Relaxed structures: CdSnAs2

In CdSnAs2, one As atom in 16 was replaced by Si, Se or Bi. All runs used one cell of 32 atoms, in which the atoms and the lattice relaxed.

CdSnAs2 (P-4m2), relaxed in r2SCAN+SOC (our DFT code):
{"group": "P-4m2", "cell": {"a": 4.273, "c": 6.212}, "sites": [["As", "2g", 0, 0.5, 0.7512], ["Cd", "1a", 0, 0, 0], ["Sn", "1c", 0.5, 0.5, 0.5]]}

Si substituting for As in CdSnAs2 (P-4m2), 1 in 16, relaxed in r2SCAN (our DFT code):
{"group": "Fmm2", "cell": {"a": 16.948, "b": 17.018, "c": 12.552}, "sites": [["As", "4a", 0, 0, 0.7496], ["As", "8b", 0.25, 0.25, 0.2497], ["As", "8c", 0, 0.2494, 0.2515], ["As", "8d", 0.2485, 0, 0.2493], ["As", "16e", 0.1245, 0.1259, 0.5009], ["As", "16e", 0.1256, 0.1243, 0.0002], ["Cd", "8d", 0.1202, 0, 0.1264], ["Cd", "8d", 0.1257, 0, 0.6236], ["Cd", "16e", 0.1243, 0.2492, 0.1253], ["Si", "4a", 0, 0, 0.2481], ["Sn", "8c", 0, 0.1216, 0.3729], ["Sn", "8c", 0, 0.1253, 0.8753], ["Sn", "16e", 0.2493, 0.1251, 0.3749]]}

Si substituting for As in CdSnAs2 (P-4m2), 1 in 16, relaxed in PBEsol (our DFT code):
{"group": "Fmm2", "cell": {"a": 16.876, "b": 17.096, "c": 12.355}, "sites": [["As", "4a", 0, 0, 0.503], ["As", "8b", 0.25, 0.25, 0.0036], ["As", "8c", 0, 0.2493, 0.0035], ["As", "8d", 0.2499, 0, 0.0011], ["As", "16e", 0.1241, 0.1256, 0.2484], ["As", "16e", 0.1259, 0.1243, 0.7489], ["Cd", "8c", 0, 0.1216, 0.1211], ["Cd", "8c", 0, 0.1253, 0.6254], ["Cd", "16e", 0.2494, 0.1242, 0.1228], ["Si", "4a", 0, 0, 0.0057], ["Sn", "8d", 0.1216, 0, 0.878], ["Sn", "8d", 0.125, 0, 0.3738], ["Sn", "16e", 0.1252, 0.2494, 0.8745]]}

Si substituting for As in CdSnAs2 (P-4m2), 1 in 16, relaxed in vdW-DF2 (VASP):
{"group": "Fmm2", "cell": {"a": 17.745, "b": 17.81, "c": 13.071}, "sites": [["As", "4a", 0, 0, 0.7487], ["As", "8b", 0.25, 0.25, 0.2488], ["As", "8c", 0, 0.2491, 0.2503], ["As", "8d", 0.248, 0, 0.2485], ["As", "16e", 0.1242, 0.1255, 0.5013], ["As", "16e", 0.1254, 0.1242, 0.0012], ["Cd", "8d", 0.1195, 0, 0.1274], ["Cd", "8d", 0.1261, 0, 0.6244], ["Cd", "16e", 0.1244, 0.2495, 0.1247], ["Si", "4a", 0, 0, 0.248], ["Sn", "8c", 0, 0.1213, 0.3724], ["Sn", "8c", 0, 0.1254, 0.875], ["Sn", "16e", 0.2494, 0.1251, 0.3753]]}

Si substituting for As in CdSnAs2 (P-4m2), 1 in 16, relaxed in r2SCAN+SOC (our DFT code):
{"group": "Fmm2", "cell": {"a": 16.961, "b": 17.02, "c": 12.527}, "sites": [["As", "4a", 0, 0, 0.7496], ["As", "8b", 0.25, 0.25, 0.2496], ["As", "8c", 0, 0.2494, 0.2514], ["As", "8d", 0.2485, 0, 0.2492], ["As", "16e", 0.1245, 0.126, 0.5009], ["As", "16e", 0.1256, 0.1243, 0.0002], ["Cd", "8d", 0.1203, 0, 0.1264], ["Cd", "8d", 0.1257, 0, 0.6236], ["Cd", "16e", 0.1243, 0.2493, 0.1255], ["Si", "4a", 0, 0, 0.248], ["Sn", "8c", 0, 0.1216, 0.3728], ["Sn", "8c", 0, 0.1253, 0.8753], ["Sn", "16e", 0.2493, 0.1251, 0.3749]]}

Se substituting for As in CdSnAs2 (P-4m2), 1 in 16, relaxed in r2SCAN (our DFT code):
{"group": "Fmm2", "cell": {"a": 17.145, "b": 17.314, "c": 12.338}, "sites": [["As", "4a", 0, 0, 0.7485], ["As", "8b", 0.25, 0.25, 0.2498], ["As", "8c", 0, 0.2479, 0.7474], ["As", "8d", 0.2484, 0, 0.2499], ["As", "16e", 0.124, 0.126, 0.0009], ["As", "16e", 0.1256, 0.1243, 0.5016], ["Cd", "8d", 0.1258, 0, 0.6262], ["Cd", "8d", 0.127, 0, 0.1191], ["Cd", "16e", 0.1257, 0.2495, 0.6245], ["Se", "4a", 0, 0, 0.2562], ["Sn", "8c", 0, 0.1241, 0.8734], ["Sn", "8c", 0, 0.1318, 0.3782], ["Sn", "16e", 0.2496, 0.1251, 0.8748]]}

Se substituting for As in CdSnAs2 (P-4m2), 1 in 16, relaxed in PBEsol (our DFT code):
{"group": "Fmm2", "cell": {"a": 17.098, "b": 17.262, "c": 12.211}, "sites": [["As", "4a", 0, 0, 0.7465], ["As", "8b", 0.25, 0.25, 0.2482], ["As", "8c", 0, 0.2479, 0.7456], ["As", "8d", 0.2482, 0, 0.2482], ["As", "16e", 0.1239, 0.126, 0.0025], ["As", "16e", 0.1257, 0.1243, 0.5032], ["Cd", "8d", 0.126, 0, 0.1196], ["Cd", "8d", 0.1261, 0, 0.6262], ["Cd", "16e", 0.1257, 0.2495, 0.6244], ["Se", "4a", 0, 0, 0.2554], ["Sn", "8c", 0, 0.124, 0.8732], ["Sn", "8c", 0, 0.1319, 0.3782], ["Sn", "16e", 0.2495, 0.1251, 0.8748]]}

Se substituting for As in CdSnAs2 (P-4m2), 1 in 16, relaxed in vdW-DF2 (VASP):
{"group": "Fmm2", "cell": {"a": 17.957, "b": 18.089, "c": 12.837}, "sites": [["As", "4a", 0, 0, 0.7469], ["As", "8b", 0.25, 0.25, 0.2487], ["As", "8c", 0, 0.2482, 0.7467], ["As", "8d", 0.2483, 0, 0.2486], ["As", "16e", 0.124, 0.1261, 0.0015], ["As", "16e", 0.1259, 0.1245, 0.5025], ["Cd", "8d", 0.1261, 0, 0.626], ["Cd", "8d", 0.1268, 0, 0.1187], ["Cd", "16e", 0.1256, 0.2497, 0.6251], ["Se", "4a", 0, 0, 0.2554], ["Sn", "8c", 0, 0.124, 0.8736], ["Sn", "8c", 0, 0.1311, 0.3788], ["Sn", "16e", 0.2497, 0.125, 0.8747]]}

Se substituting for As in CdSnAs2 (P-4m2), 1 in 16, relaxed in r2SCAN+SOC (our DFT code):
{"group": "Fmm2", "cell": {"a": 17.138, "b": 17.307, "c": 12.336}, "sites": [["As", "4a", 0, 0, 0.7484], ["As", "8b", 0.25, 0.25, 0.2497], ["As", "8c", 0, 0.2479, 0.7474], ["As", "8d", 0.2485, 0, 0.2499], ["As", "16e", 0.124, 0.126, 0.001], ["As", "16e", 0.1256, 0.1244, 0.5016], ["Cd", "8d", 0.1258, 0, 0.626], ["Cd", "8d", 0.127, 0, 0.1192], ["Cd", "16e", 0.1257, 0.2495, 0.6245], ["Se", "4a", 0, 0, 0.2562], ["Sn", "8c", 0, 0.124, 0.8734], ["Sn", "8c", 0, 0.1318, 0.3782], ["Sn", "16e", 0.2496, 0.1252, 0.8748]]}

Se substituting for As in CdSnAs2 (P-4m2), 1 in 16, relaxed in HSE06 (our DFT code):
{"group": "Fmm2", "cell": {"a": 17.089, "b": 17.359, "c": 12.368}, "sites": [["As", "4a", 0, 0, 0.7498], ["As", "8b", 0.25, 0.25, 0.2506], ["As", "8c", 0, 0.2481, 0.7486], ["As", "8d", 0.2485, 0, 0.2507], ["As", "16e", 0.1243, 0.1259, 0.0006], ["As", "16e", 0.126, 0.1244, 0.5013], ["Cd", "8d", 0.1256, 0, 0.6257], ["Cd", "8d", 0.127, 0, 0.119], ["Cd", "16e", 0.1257, 0.2496, 0.6241], ["Se", "4a", 0, 0, 0.2576], ["Sn", "8c", 0, 0.1241, 0.8734], ["Sn", "8c", 0, 0.1315, 0.3784], ["Sn", "16e", 0.2496, 0.1252, 0.874]]}

Bi substituting for As in CdSnAs2 (P-4m2), 1 in 16, relaxed in r2SCAN (our DFT code):
{"group": "Fmm2", "cell": {"a": 17.043, "b": 17.368, "c": 12.506}, "sites": [["As", "4a", 0, 0, 0.7505], ["As", "8b", 0.25, 0.25, 0.2494], ["As", "8c", 0, 0.247, 0.7534], ["As", "8d", 0.2472, 0, 0.7539], ["As", "16e", 0.1258, 0.1265, 0.5043], ["As", "16e", 0.1261, 0.1272, 0.0005], ["Bi", "4a", 0, 0, 0.2373], ["Cd", "8d", 0.1243, 0, 0.6221], ["Cd", "8d", 0.1402, 0, 0.11], ["Cd", "16e", 0.1243, 0.25, 0.127], ["Sn", "8c", 0, 0.123, 0.8753], ["Sn", "8c", 0, 0.1309, 0.3798], ["Sn", "16e", 0.2492, 0.1269, 0.3743]]}

Bi substituting for As in CdSnAs2 (P-4m2), 1 in 16, relaxed in PBEsol (our DFT code):
{"group": "Fmm2", "cell": {"a": 17.093, "b": 17.228, "c": 12.385}, "sites": [["As", "4a", 0, 0, 0.748], ["As", "8b", 0.25, 0.25, 0.2466], ["As", "8c", 0, 0.2473, 0.7512], ["As", "8d", 0.2467, 0, 0.7523], ["As", "16e", 0.1257, 0.1264, 0.5053], ["As", "16e", 0.1261, 0.1274, 0.0015], ["Bi", "4a", 0, 0, 0.234], ["Cd", "8d", 0.1243, 0, 0.6231], ["Cd", "8d", 0.1407, 0, 0.111], ["Cd", "16e", 0.124, 0.2499, 0.128], ["Sn", "8c", 0, 0.123, 0.8757], ["Sn", "8c", 0, 0.1303, 0.3801], ["Sn", "16e", 0.2491, 0.1271, 0.3747]]}

Bi substituting for As in CdSnAs2 (P-4m2), 1 in 16, relaxed in vdW-DF2 (VASP):
{"group": "Fmm2", "cell": {"a": 17.956, "b": 18.088, "c": 13.003}, "sites": [["As", "4a", 0, 0, 0.7491], ["As", "8b", 0.25, 0.25, 0.2478], ["As", "8c", 0, 0.2473, 0.7515], ["As", "8d", 0.2474, 0, 0.7517], ["As", "16e", 0.1256, 0.1264, 0.5044], ["As", "16e", 0.1261, 0.1273, 0.0006], ["Bi", "4a", 0, 0, 0.2372], ["Cd", "8d", 0.1241, 0, 0.6232], ["Cd", "8d", 0.1388, 0, 0.1111], ["Cd", "16e", 0.1244, 0.2498, 0.6281], ["Sn", "8c", 0, 0.1234, 0.8755], ["Sn", "8c", 0, 0.1308, 0.3803], ["Sn", "16e", 0.2492, 0.1268, 0.3747]]}

Bi substituting for As in CdSnAs2 (P-4m2), 1 in 16, relaxed in r2SCAN+SOC (our DFT code):
{"group": "Fmm2", "cell": {"a": 17.054, "b": 17.37, "c": 12.495}, "sites": [["As", "4a", 0, 0, 0.7503], ["As", "8b", 0.25, 0.25, 0.2494], ["As", "8c", 0, 0.2468, 0.7534], ["As", "8d", 0.2475, 0, 0.754], ["As", "16e", 0.1259, 0.1264, 0.5043], ["As", "16e", 0.126, 0.1274, 0.0005], ["Bi", "4a", 0, 0, 0.2364], ["Cd", "8d", 0.1245, 0, 0.6226], ["Cd", "8d", 0.1407, 0, 0.1092], ["Cd", "16e", 0.1242, 0.2499, 0.6273], ["Sn", "8c", 0, 0.1229, 0.8753], ["Sn", "8c", 0, 0.131, 0.3798], ["Sn", "16e", 0.2492, 0.1269, 0.3744]]}

Bi substituting for As in CdSnAs2 (P-4m2), 1 in 16, relaxed in HSE06 (our DFT code):
{"group": "Fmm2", "cell": {"a": 17.143, "b": 17.269, "c": 12.478}, "sites": [["As", "4a", 0, 0, 0.751], ["As", "8b", 0.25, 0.25, 0.25], ["As", "8c", 0, 0.2467, 0.7532], ["As", "8d", 0.2453, 0, 0.7534], ["As", "16e", 0.1257, 0.1265, 0.5024], ["As", "16e", 0.1261, 0.1267, 0.9995], ["Bi", "4a", 0, 0, 0.237], ["Cd", "8d", 0.123, 0, 0.623], ["Cd", "8d", 0.1398, 0, 0.1143], ["Cd", "16e", 0.1245, 0.2499, 0.1272], ["Sn", "8c", 0, 0.1227, 0.8758], ["Sn", "8c", 0, 0.1305, 0.379], ["Sn", "16e", 0.2494, 0.1262, 0.3746]]}
